Relaxed structures: PbHgS2

In PbHgS2 at 2 GPa, every Pb atom was replaced by Mg, Zn or Sn. Each began in the structure of PbHgS2, and the atoms and the lattice relaxed at 2 GPa within its symmetry.

PbHgS2 (P3m1), at 2 GPa, relaxed in SCAN (VASP):
{"group": "P3m1", "cell": {"a": 4.126, "c": 7.792}, "sites": [["Hg", "1a", 0, 0, 0.0009], ["Pb", "1b", "1/3", "2/3", 0.5109], ["S", "1a", 0, 0, 0.337], ["S", "1b", "1/3", "2/3", 0.9053]]}

PbHgS2 (P3m1), at 2 GPa, relaxed in LDA (CP2K):
{"group": "P3m1", "cell": {"a": 4.053, "c": 7.684}, "sites": [["Hg", "1a", 0, 0, 0.0046], ["Pb", "1b", "1/3", "2/3", 0.5114], ["S", "1a", 0, 0, 0.337], ["S", "1b", "1/3", "2/3", 0.901]]}

MgHgS2 (P3m1), at 2 GPa, relaxed in r2SCAN (VASP):
{"group": "P3m1", "cell": {"a": 4.064, "c": 6.595}, "sites": [["Hg", "1a", 0, 0, 0.0069], ["Mg", "1b", "1/3", "2/3", 0.494], ["S", "1a", 0, 0, 0.3911], ["S", "1b", "1/3", "2/3", 0.8621]]}

MgHgS2 (P3m1), at 2 GPa, relaxed in PBEsol (VASP):
{"group": "P3m1", "cell": {"a": 4.057, "c": 6.526}, "sites": [["Hg", "1a", 0, 0, 0.0049], ["Mg", "1b", "1/3", "2/3", 0.493], ["S", "1a", 0, 0, 0.3908], ["S", "1b", "1/3", "2/3", 0.8653]]}

MgHgS2 (P3m1), at 2 GPa, relaxed in SCAN (VASP):
{"group": "P3m1", "cell": {"a": 4.05, "c": 6.565}, "sites": [["Hg", "1a", 0, 0, 0.0066], ["Mg", "1b", "1/3", "2/3", 0.4939], ["S", "1a", 0, 0, 0.3905], ["S", "1b", "1/3", "2/3", 0.863]]}

MgHgS2 (P3m1), at 2 GPa, relaxed in LDA (CP2K):
{"group": "P3m1", "cell": {"a": 4.039, "c": 6.486}, "sites": [["Hg", "1a", 0, 0, 0.0028], ["Mg", "1b", "1/3", "2/3", 0.4941], ["S", "1a", 0, 0, 0.3884], ["S", "1b", "1/3", "2/3", 0.8687]]}

ZnHgS2 (P3m1), at 2 GPa, relaxed in r2SCAN (VASP):
{"group": "P3m1", "cell": {"a": 3.924, "c": 6.598}, "sites": [["Hg", "1a", 0, 0, 0.0151], ["S", "1a", 0, 0, 0.3934], ["S", "1b", "1/3", "2/3", 0.847], ["Zn", "1b", "1/3", "2/3", 0.4985]]}

ZnHgS2 (P3m1), at 2 GPa, relaxed in SCAN (VASP):
{"group": "P3m1", "cell": {"a": 3.908, "c": 6.572}, "sites": [["Hg", "1a", 0, 0, 0.0151], ["S", "1a", 0, 0, 0.3927], ["S", "1b", "1/3", "2/3", 0.8476], ["Zn", "1b", "1/3", "2/3", 0.4986]]}

ZnHgS2 (P3m1), at 2 GPa, relaxed in LDA (CP2K):
{"group": "P3m1", "cell": {"a": 3.863, "c": 6.491}, "sites": [["Hg", "1a", 0, 0, 0.0147], ["S", "1a", 0, 0, 0.3936], ["S", "1b", "1/3", "2/3", 0.8478], ["Zn", "1b", "1/3", "2/3", 0.4979]]}

SnHgS2 (P3m1), at 2 GPa, relaxed in r2SCAN (VASP):
{"group": "P3m1", "cell": {"a": 4.054, "c": 8.031}, "sites": [["Hg", "1a", 0, 0, 0.0045], ["S", "1a", 0, 0, 0.3396], ["S", "1b", "1/3", "2/3", 0.9046], ["Sn", "1b", "1/3", "2/3", 0.5053]]}

SnHgS2 (P3m1), at 2 GPa, relaxed in PBEsol (VASP):
{"group": "P3m1", "cell": {"a": 4.035, "c": 7.819}, "sites": [["Hg", "1a", 0, 0, 0.0067], ["S", "1a", 0, 0, 0.3389], ["S", "1b", "1/3", "2/3", 0.8985], ["Sn", "1b", "1/3", "2/3", 0.5099]]}

SnHgS2 (P3m1), at 2 GPa, relaxed in SCAN (VASP):
{"group": "P3m1", "cell": {"a": 4.04, "c": 7.964}, "sites": [["Hg", "1a", 0, 0, 0.0036], ["S", "1a", 0, 0, 0.3388], ["S", "1b", "1/3", "2/3", 0.9047], ["Sn", "1b", "1/3", "2/3", 0.5069]]}

SnHgS2 (P3m1), at 2 GPa, relaxed in LDA (CP2K):
{"group": "P3m1", "cell": {"a": 3.986, "c": 7.787}, "sites": [["Hg", "1a", 0, 0, 0.0081], ["S", "1a", 0, 0, 0.3379], ["S", "1b", "1/3", "2/3", 0.8976], ["Sn", "1b", "1/3", "2/3", 0.5104]]}
